Relaxed structures: TiMoS2Se2

In TiMoS2Se2, every Ti atom was replaced by V, Nb or Sn. Each began in the structure of TiMoS2Se2, and the atoms and the lattice relaxed within its symmetry.

TiMoS2Se2 (P-6m2), relaxed in r2SCAN+rVV10 (our DFT code):
{"group": "P-6m2", "cell": {"a": 3.322, "c": 12.518}, "sites": [["Mo", "1d", "1/3", "2/3", 0.5], ["S", "2h", "1/3", "2/3", 0.1197], ["Se", "2i", "2/3", "1/3", 0.3683], ["Ti", "1e", "2/3", "1/3", 0]]}

TiMoS2Se2 (P-6m2), relaxed in rVV10 (our DFT code):
{"group": "P-6m2", "cell": {"a": 3.366, "c": 12.489}, "sites": [["Mo", "1d", "1/3", "2/3", 0.5], ["S", "2h", "1/3", "2/3", 0.1211], ["Se", "2i", "2/3", "1/3", 0.3654], ["Ti", "1e", "2/3", "1/3", 0]]}

TiMoS2Se2 (P-6m2), relaxed in vdW-DF3-opt2 (Quantum ESPRESSO):
{"group": "P-6m2", "cell": {"a": 3.312, "c": 12.341}, "sites": [["Mo", "1d", "1/3", "2/3", 0.5], ["S", "2h", "1/3", "2/3", 0.1221], ["Se", "2i", "2/3", "1/3", 0.365], ["Ti", "1e", "2/3", "1/3", 0]]}

TiMoS2Se2 (P-6m2), relaxed in LDA (CP2K):
{"group": "P-6m2", "cell": {"a": 3.268, "c": 11.997}, "sites": [["Mo", "1d", "1/3", "2/3", 0.5], ["S", "2h", "1/3", "2/3", 0.1239], ["Se", "2i", "2/3", "1/3", 0.362], ["Ti", "1e", "2/3", "1/3", 0]]}

SnMoS2Se2 (P-6m2), relaxed in r2SCAN+rVV10 (our DFT code):
{"group": "P-6m2", "cell": {"a": 3.448, "c": 12.547}, "sites": [["Mo", "1d", "1/3", "2/3", 0.5], ["S", "2h", "1/3", "2/3", 0.1291], ["Se", "2i", "2/3", "1/3", 0.3716], ["Sn", "1e", "2/3", "1/3", 0]]}

SnMoS2Se2 (P-6m2), relaxed in rVV10 (our DFT code):
{"group": "P-6m2", "cell": {"a": 3.515, "c": 12.445}, "sites": [["Mo", "1d", "1/3", "2/3", 0.5], ["S", "2h", "1/3", "2/3", 0.1328], ["Se", "2i", "2/3", "1/3", 0.3686], ["Sn", "1e", "2/3", "1/3", 0]]}

SnMoS2Se2 (P-6m2), relaxed in vdW-DF3-opt2 (Quantum ESPRESSO):
{"group": "P-6m2", "cell": {"a": 3.457, "c": 12.32}, "sites": [["Mo", "1d", "1/3", "2/3", 0.5], ["S", "2h", "1/3", "2/3", 0.1333], ["Se", "2i", "2/3", "1/3", 0.3684], ["Sn", "1e", "2/3", "1/3", 0]]}

SnMoS2Se2 (P-6m2), relaxed in LDA (CP2K):
{"group": "P-6m2", "cell": {"a": 3.417, "c": 11.962}, "sites": [["Mo", "1d", "1/3", "2/3", 0.5], ["S", "2h", "1/3", "2/3", 0.1355], ["Se", "2i", "2/3", "1/3", 0.3657], ["Sn", "1e", "2/3", "1/3", 0]]}

SnMoS2Se2 (P-6m2), held on the lattice of TiMoS2Se2, relaxed in r2SCAN+rVV10 (our DFT code):
{"group": "P-6m2", "cell": {"a": 3.322, "c": 12.516}, "sites": [["Mo", "1d", "1/3", "2/3", 0.5], ["S", "2h", "1/3", "2/3", 0.1308], ["Se", "2i", "2/3", "1/3", 0.3683], ["Sn", "1e", "2/3", "1/3", 0]]}

SnMoS2Se2 (P-6m2), held on the lattice of TiMoS2Se2, relaxed in rVV10 (our DFT code):
{"group": "P-6m2", "cell": {"a": 3.366, "c": 12.489}, "sites": [["Mo", "1d", "1/3", "2/3", 0.5], ["S", "2h", "1/3", "2/3", 0.1338], ["Se", "2i", "2/3", "1/3", 0.3655], ["Sn", "1e", "2/3", "1/3", 0]]}
